Relaxed structures: Ta4MoVC6

Films of Ta4MoVC6 were cut with (100) or (110) faces. Each has the bulk's composition, and bare surfaces. Indices refer to the conventional cell of the ordered crystal (C2/m). The in-plane lattice was held at the bulk's, and all atoms relaxed.

Ta4MoVC6 (C2/m), relaxed in r2SCAN:
{"group": "C2/m", "cell": {"a": 10.339, "b": 3.111, "c": 8.814, "beta": 115.19}, "sites": [["C", "4i", 0.0011, 0, 0.2559], ["C", "4i", 0.1639, 0.5, 0.5818], ["C", "4i", 0.1694, 0.5, 0.085], ["Mo", "2a", 0, 0, 0], ["Ta", "4i", 0.1622, 0.5, 0.8299], ["Ta", "4i", 0.1647, 0.5, 0.3335], ["V", "2c", 0, 0, 0.5]]}

Ta4MoVC6 (C2/m), relaxed in PBEsol:
{"group": "C2/m", "cell": {"a": 10.277, "b": 3.093, "c": 8.77, "beta": 115.23}, "sites": [["C", "4i", 0.0012, 0, 0.2556], ["C", "4i", 0.1626, 0.5, 0.5811], ["C", "4i", 0.1684, 0.5, 0.0844], ["Mo", "2a", 0, 0, 0], ["Ta", "4i", 0.1627, 0.5, 0.8302], ["Ta", "4i", 0.1656, 0.5, 0.3339], ["V", "2c", 0, 0, 0.5]]}

The (100) surface of Ta4MoVC6 (C2/m), 9.3 Å film, relaxed in r2SCAN:
24
Lattice="8.8143 0 0 0 3.1106 0 0 0 20.7787" pbc="T T F"
C 2.198 0 6.341
Ta 0.071 0 6.623
C 6.582 0 6.561
Ta 4.306 0 6.67
V 6.615 1.555 7.77
Mo 2.173 1.555 8.032
C 4.437 1.555 8.041
C 8.754 1.555 8
Ta 8.761 0 9.536
C 2.187 0 9.609
Ta 4.459 0 9.614
C 6.611 0 9.62
Ta 2.145 1.555 11.165
C 4.417 1.555 11.17
Ta 6.657 1.555 11.243
C 8.807 1.555 11.158
C 2.167 0 12.737
Mo 4.431 0 12.746
C 6.665 0 12.778
V 8.804 0 13.009
Ta 2.299 1.555 14.109
C 0.022 1.555 14.218
Ta 6.534 1.555 14.155
C 4.406 1.555 14.437

The (100) surface of Ta4MoVC6 (C2/m), 9.3 Å film, relaxed in PBEsol:
24
Lattice="8.7696 0 0 0 3.0929 0 0 0 20.7787" pbc="T T F"
C 2.189 0 6.368
C 6.558 0 6.587
Ta 0.051 0 6.651
Ta 4.31 0 6.683
V 6.583 1.546 7.837
Mo 2.169 1.546 8.043
C 8.72 1.546 8.028
C 4.413 1.546 8.055
C 2.18 0 9.607
Ta 4.419 0 9.612
C 6.577 0 9.604
Ta 8.73 0 9.559
Ta 2.151 1.546 11.166
C 4.391 1.546 11.172
Ta 6.61 1.546 11.22
C 8.763 1.546 11.175
C 2.158 0 12.724
Mo 4.402 0 12.736
C 6.621 0 12.751
V 8.757 0 12.941
Ta 2.26 1.546 14.096
Ta 6.52 1.546 14.128
C 0.012 1.546 14.192
C 4.382 1.546 14.411

The (110) surface of Ta4MoVC6 (C2/m), 8.8 Å film, relaxed in r2SCAN:
36
Lattice="5.3988 -0.0028 0 -1.8019 8.0498 0 0 0 20.8498" pbc="T T F"
C -0.949 7.667 6.439
C 2.603 3.658 6.511
Ta 1.679 1.671 6.675
Ta 3.502 5.663 6.676
C 0.05 2.429 7.485
C 1.836 6.369 7.466
Mo 4.634 0.315 7.649
V 1.054 4.375 7.692
C 2.684 1.213 8.378
Ta 3.708 3.167 8.399
C -0.868 5.213 8.384
Ta 0.135 7.183 8.367
C 1.778 4.033 9.421
C -1.774 8.035 9.415
Ta 2.676 6.032 9.546
Ta 0.86 2.043 9.579
Mo 3.605 0.799 10.425
C 4.509 2.86 10.437
V 0.005 4.826 10.425
C 0.899 6.789 10.412
Ta 2.733 3.617 11.304
Ta -0.851 7.608 11.271
C 1.783 1.616 11.435
C 3.63 5.616 11.429
C 4.526 0.386 12.472
Ta -0.126 2.469 12.483
C 0.877 4.438 12.466
Ta 1.7 6.482 12.45
Mo 2.576 1.284 13.201
V -1.044 5.276 13.158
C 3.572 3.28 13.384
C -0.041 7.222 13.365
Ta 1.906 3.986 14.173
Ta -1.67 7.98 14.175
C 2.806 5.991 14.339
C 0.958 1.985 14.411

The (110) surface of Ta4MoVC6 (C2/m), 8.8 Å film, relaxed in PBEsol:
36
Lattice="5.3662 0 0 -1.7869 8.0059 0 0 0 20.8498" pbc="T T F"
C 2.595 3.639 6.523
C -0.944 7.627 6.453
Ta 1.687 1.658 6.69
Ta 3.492 5.629 6.691
C 0.051 2.418 7.494
C 1.824 6.341 7.472
Mo 4.594 0.33 7.648
V 1.032 4.355 7.7
C 2.67 1.207 8.413
Ta 3.671 3.163 8.416
C -0.855 5.184 8.418
Ta 0.119 7.15 8.382
C 1.765 4.014 9.428
C -1.765 7.994 9.418
Ta 2.673 5.997 9.534
Ta 0.866 2.026 9.565
Mo 3.584 0.797 10.425
C 4.483 2.844 10.438
V 0.007 4.8 10.425
C 0.898 6.756 10.412
Ta 2.707 3.602 11.315
Ta -0.852 7.574 11.285
C 1.779 1.605 11.432
C 3.616 5.586 11.422
C 4.497 0.386 12.437
C 0.869 4.416 12.432
Ta 1.71 6.437 12.434
Ta -0.105 2.45 12.468
V -1.018 5.245 13.15
Mo 2.574 1.264 13.202
C 3.556 3.259 13.378
C -0.036 7.182 13.356
Ta 1.888 3.971 14.158
Ta -1.673 7.941 14.16
C 2.786 5.961 14.327
C 0.959 1.973 14.397
